Crystal record: Cs3Au2Br (P4/mmm)

The starting structure is a calculated one from the Alexandria database (agm003436038).

Structure relaxed by HSE06 in the program VASP. Relaxed separately: r2SCAN (VASP), the machine-learned potential PET-OMat-S and PBEsol (VASP).

Computing times, on virtual CPUs of a shared Intel Xeon server
Method | k-points | One run
HSE06 (VASP) | 5×5×2 | 3.8 min on 12 CPUs
PBEsol (VASP) | 6×6×2 | 48 s on 1 CPU
r2SCAN (VASP) | 6×6×2 | 2.1 min on 1 CPU
PET-OMat-S | n/a | under 1 s on 1 CPU
One run is the wall time to compute the 6-atom cell from scratch, at fixed geometry with those k-points, plus any analysis of its bands, orbitals and charges, which differs between methods. Semilocal runs correct the energies, forces and stresses of HSE06 (VASP) for a coarse k-mesh, and a single run's time leaves them out.

The formation energy's elemental references include the Br2 molecule. The HSE06 k-mesh is coarse, which can put its gap about 0.05 eV off.

Property | HSE06 | r2SCAN | PET-OMat-S | PBEsol
Band gap (eV) | 2.02 | 2.05 | n/a | 1.60
Formation energy (eV/atom) | −0.821 | −0.950 | −0.853 | −0.746
Volume per atom (Å³) | 42.06 | 39.76 | 42.17 | 37.10
Mean static permittivity | n/a | n/a | n/a | 8.7
Bulk modulus (GPa) | n/a | n/a | 11 | 15
Harmonic-mean hole mass (m_e) | n/a | 0.42 | n/a | 0.32
Mean electronic permittivity | n/a | n/a | n/a | 4.69
Shear modulus (GPa) | n/a | n/a | 7 | 9
Debye temperature from elasticity (K) | n/a | n/a | 103 | 116

In HSE06 the gap is indirect.

At 0 K, PBEsol finds no imaginary vibration at the zone centre.

data_Cs3Au2Br
_symmetry_space_group_name_H-M 'P4/mmm'
_symmetry_Int_Tables_number 123
_cell_length_a 4.372
_cell_length_b 4.372
_cell_length_c 13.206
_cell_angle_alpha 90
_cell_angle_beta 90
_cell_angle_gamma 90
loop_
_atom_site_label
_atom_site_fract_x
_atom_site_fract_y
_atom_site_fract_z
Br1 0.5 0.5 0.5
Cs1 0 0 0
Cs2 0 0 0.3365
Au1 0.5 0.5 0.1657